LuSi2TaO8 (I-4)

The starting structure is that of ZrGeO4 (I4_1/a), with Ge replaced by Si and Zr replaced by equal parts of Lu and Ta in one ordered arrangement.

Method
Structure relaxed by PBE in the program VASP. Also run on that structure: the hybrid HSE06@PBE (GPAW) and SCAN (VASP). Relaxed separately: the machine-learned potential MACE-MPA-0+D3(BJ).

Computing times, on virtual CPUs of a shared server
Method | k-points | One run
PBE (VASP) | 6×6×6 | not given
SCAN (VASP) | 6×6×6 | not given
HSE06@PBE (GPAW) | 3×3×3 | 3.2 min on 4 CPUs
MACE-MPA-0+D3(BJ) | n/a | under 1 s on 1 CPU
One run is the wall time to compute the 12-atom cell from scratch, at fixed geometry with those k-points, plus any analysis of its bands, orbitals and charges, which differs between methods.

PBE (VASP): With the Lu_3 pseudopotential, Lu's bonds to O and F come out up to about 1% shorter than in all-electron runs with the same functional, and volumes up to 4% smaller.

Properties
Band gap (eV): PBE gives 3.40, HSE06@PBE gives 5.37, SCAN gives 3.77
Formation energy (eV/atom): PBE gives −2.929, MACE-MPA-0+D3(BJ) gives −3.184
Volume per atom (Å³): PBE gives 9.94, MACE-MPA-0+D3(BJ) gives 9.82
Bulk modulus (GPa): MACE-MPA-0+D3(BJ) gives 230
Harmonic-mean hole mass (m_e): PBE gives 1.54

In PBE the gap is indirect; the valence edge is mainly O p; the conduction edge is mainly Ta d.

Stability
At 0 K, MACE-MPA-0+D3(BJ) finds no imaginary vibration in a supercell of 48 atoms.

Structure
The crystal is tetragonal (I-4). Its primitive cell in fractional coordinates:
a, b, c = 4.743, 4.743, 6.273 Å; α, β, γ = 112.22°, 67.78°, 90°
O 0.5091 0.5552 0.6406
O 0.6588 0.2314 0.1655
O 0.1757 0.9341 0.1655
O 0.8504 0.0854 0.6406
O 0.9341 0.6588 0.8345
O 0.5552 0.8504 0.3594
O 0.0854 0.5091 0.3594
O 0.2314 0.1757 0.8345
Si 0.75 0.75 0.5
Si 0 0 0
Lu 0.5 0.5 0
Ta 0.25 0.25 0.5

Lu has 8 O at 2.20 to 2.35 Å; Ta has 8 O at 2.06 to 2.23 Å; Si has 4 O at 1.66 to 1.67 Å.